Relaxed structures: Zr2IrCo3

In Zr2IrCo3, every Zr atom was replaced by Nb, Hf or Ta. Each began in the structure of Zr2IrCo3, and the atoms and the lattice relaxed within its symmetry.

Zr2IrCo3 (R-3m), relaxed in r2SCAN+rVV10:
{"group": "R-3m", "cell": {"a": 4.874, "c": 12.344}, "sites": [["Co", "9d", 0, 0.5, 0.5], ["Ir", "3a", 0, 0, 0], ["Zr", "6c", 0, 0, 0.378]]}

Zr2IrCo3 (R-3m), relaxed in HSE06:
{"group": "R-3m", "cell": {"a": 4.86, "c": 12.393}, "sites": [["Co", "9d", 0, 0.5, 0.5], ["Ir", "3a", 0, 0, 0], ["Zr", "6c", 0, 0, 0.3793]]}

Zr2IrCo3 (R-3m), relaxed in HISS:
{"group": "R-3m", "cell": {"a": 4.816, "c": 12.638}, "sites": [["Co", "9d", 0, 0.5, 0.5], ["Ir", "3a", 0, 0, 0], ["Zr", "6c", 0, 0, 0.3822]]}

Nb2IrCo3 (R-3m), unstable to distortion according to a learned potential, relaxed in r2SCAN+rVV10:
{"group": "R-3m", "cell": {"a": 4.748, "c": 12.167}, "sites": [["Co", "9d", 0, 0.5, 0.5], ["Ir", "3a", 0, 0, 0], ["Nb", "6c", 0, 0, 0.3811]]}

Nb2IrCo3 (R-3m), unstable to distortion according to a learned potential, relaxed in HSE06:
{"group": "R-3m", "cell": {"a": 4.709, "c": 12.39}, "sites": [["Co", "9d", 0, 0.5, 0.5], ["Ir", "3a", 0, 0, 0], ["Nb", "6c", 0, 0, 0.3858]]}

Nb2IrCo3 (R-3m), unstable to distortion according to a learned potential, relaxed in HISS:
{"group": "R-3m", "cell": {"a": 4.657, "c": 12.728}, "sites": [["Co", "9d", 0, 0.5, 0.5], ["Ir", "3a", 0, 0, 0], ["Nb", "6c", 0, 0, 0.3896]]}

Hf2IrCo3 (R-3m), spin-polarized, relaxed in PBEsol (doubtful: it relaxed to a cell whose proportions differ from the given one's by over 8%):
{"group": "R-3m", "cell": {"a": 4.834, "c": 12.282}, "sites": [["Co", "9d", 0, 0.5, 0.5], ["Hf", "6c", 0, 0, 0.378], ["Ir", "3a", 0, 0, 0]]}

Hf2IrCo3 (R-3m), spin-polarized, relaxed in r2SCAN+rVV10 (doubtful: the cells may be in different spin or electronic states, so their differences needn't come from the stated change):
{"group": "R-3m", "cell": {"a": 4.78, "c": 13.122}, "sites": [["Co", "9d", 0, 0.5, 0.5], ["Hf", "6c", 0, 0, 0.3854], ["Ir", "3a", 0, 0, 0]]}

Hf2IrCo3 (R-3m), spin-polarized, relaxed in HSE06 (doubtful: the cells may be in different spin or electronic states, so their differences needn't come from the stated change):
{"group": "R-3m", "cell": {"a": 4.799, "c": 13.622}, "sites": [["Co", "9d", 0, 0.5, 0.5], ["Hf", "6c", 0, 0, 0.3881], ["Ir", "3a", 0, 0, 0]]}

Hf2IrCo3 (R-3m), spin-polarized, relaxed in HISS (doubtful: the cells may be in different spin or electronic states, so their differences needn't come from the stated change):
{"group": "R-3m", "cell": {"a": 4.795, "c": 13.783}, "sites": [["Co", "9d", 0, 0.5, 0.5], ["Hf", "6c", 0, 0, 0.3896], ["Ir", "3a", 0, 0, 0]]}

Ta2IrCo3 (R-3m), spin-polarized, unstable to distortion according to a learned potential, relaxed in r2SCAN+rVV10 (doubtful: the cells may be in different spin or electronic states, so their differences needn't come from the stated change):
{"group": "R-3m", "cell": {"a": 4.704, "c": 12.725}, "sites": [["Co", "9d", 0, 0.5, 0.5], ["Ir", "3a", 0, 0, 0], ["Ta", "6c", 0, 0, 0.3848]]}

Ta2IrCo3 (R-3m), spin-polarized, unstable to distortion according to a learned potential, relaxed in HSE06 (doubtful):
{"group": "R-3m", "cell": {"a": 4.726, "c": 13.101}, "sites": [["Co", "9d", 0, 0.5, 0.5], ["Ir", "3a", 0, 0, 0], ["Ta", "6c", 0, 0, 0.3876]]}

Ta2IrCo3 (R-3m), spin-polarized, unstable to distortion according to a learned potential, relaxed in HISS (doubtful: the cells may be in different spin or electronic states, so their differences needn't come from the stated change):
{"group": "R-3m", "cell": {"a": 4.695, "c": 13.362}, "sites": [["Co", "9d", 0, 0.5, 0.5], ["Ir", "3a", 0, 0, 0], ["Ta", "6c", 0, 0, 0.3912]]}

Nb2IrCo3 (R-3m), held on the lattice of Zr2IrCo3, spin-polarized, relaxed in r2SCAN (doubtful: the cells may be in different spin or electronic states, so their differences needn't come from the stated change):
{"group": "R-3m", "cell": {"a": 4.888, "c": 12.382}, "sites": [["Co", "9d", 0, 0.5, 0.5], ["Ir", "3a", 0, 0, 0], ["Nb", "6c", 0, 0, 0.3798]]}

Nb2IrCo3 (R-3m), held on the lattice of Zr2IrCo3, spin-polarized, relaxed in PBEsol:
{"group": "R-3m", "cell": {"a": 4.864, "c": 12.297}, "sites": [["Co", "9d", 0, 0.5, 0.5], ["Ir", "3a", 0, 0, 0], ["Nb", "6c", 0, 0, 0.3801]]}

Nb2IrCo3 (R-3m), held on the lattice of Zr2IrCo3, spin-polarized, relaxed in r2SCAN+rVV10 (doubtful: the cells may be in different spin or electronic states, so their differences needn't come from the stated change):
{"group": "R-3m", "cell": {"a": 4.874, "c": 12.344}, "sites": [["Co", "9d", 0, 0.5, 0.5], ["Ir", "3a", 0, 0, 0], ["Nb", "6c", 0, 0, 0.3798]]}

Nb2IrCo3 (R-3m), held on the lattice of Zr2IrCo3, spin-polarized, relaxed in HSE06 (doubtful: the cells may be in different spin or electronic states, so their differences needn't come from the stated change):
{"group": "R-3m", "cell": {"a": 4.86, "c": 12.388}, "sites": [["Co", "9d", 0, 0.5, 0.5], ["Ir", "3a", 0, 0, 0], ["Nb", "6c", 0, 0, 0.3802]]}

Nb2IrCo3 (R-3m), held on the lattice of Zr2IrCo3, spin-polarized, relaxed in HISS (doubtful: the cells may be in different spin or electronic states, so their differences needn't come from the stated change):
{"group": "R-3m", "cell": {"a": 4.816, "c": 12.638}, "sites": [["Co", "9d", 0, 0.5, 0.5], ["Ir", "3a", 0, 0, 0], ["Nb", "6c", 0, 0, 0.3857]]}
